Computed properties of Pb2SbTe2Se (Pm)

This crystal was derived from Ge2SbSe3 (P21/m) by replacing 66.7% of the Se by Te in an ordered pattern, then replacing Ge by Pb.

Method
Structure relaxed by r2SCAN+rVV10 in our DFT code. Also run on that structure: the hybrid HSE06 (our DFT code). Relaxed separately: rVV10 (our DFT code).

Computing times, on virtual CPUs of a shared AMD EPYC server
Method | k-points | One run
r2SCAN+rVV10 (our DFT code) | 4×8×3 | 1.8 min on 2 CPUs
r2SCAN+rVV10 (VASP) | 4×8×3 | not given
rVV10 (our DFT code) | 4×8×3 | 2.2 min on 1 CPU
MN15-L (VASP) | 4×8×3 | not given
HSE06 (our DFT code) | 4×8×3 | 3.1 min on 8 CPUs
One run is the wall time to compute the 12-atom cell from scratch, at fixed geometry with those k-points, plus any analysis of its bands, orbitals and charges, which differs between methods.

HSE06 tends to make a metal's bands too wide and its moments too large, so a GGA is often nearer to measurement. The density of states is a broadened average over interpolated bands, and can be 20% or more from the value at the Fermi level itself.

Properties
Property | r2SCAN+rVV10 | HSE06 | rVV10
Formation energy (eV/atom) | −0.205 | n/a | −0.147
Volume per atom (Å³) | 32.75 | n/a | 33.97
Density of states within 0.4 eV of E_F (states/eV per atom) | 0.27 | 0.21 | 0.35
Highest phonon at Γ (cm⁻¹) | n/a | n/a | 161

It has no band gap in r2SCAN+rVV10. It has none in HSE06 either.

Stability
At 0 K, rVV10 finds a vibration that is very soft or unstable.

Structure
The crystal is monoclinic (Pm). Its primitive cell in fractional coordinates:
a, b, c = 9.407, 4.073, 10.369 Å; α, β, γ = 90°, 81.59°, 90°
Pb 0.0144 0.75 0.1694
Pb 0.9869 0.25 0.8297
Pb 0.5953 0.75 0.4468
Pb 0.3096 0.25 0.6032
Se 0.1422 0.75 0.5085
Se 0.84 0.25 0.0831
Te 0.8253 0.25 0.4395
Te 0.2066 0.75 0.8926
Te 0.4837 0.75 0.174
Te 0.5659 0.25 0.8462
Sb 0.7403 0.75 0.7176
Sb 0.2898 0.25 0.2894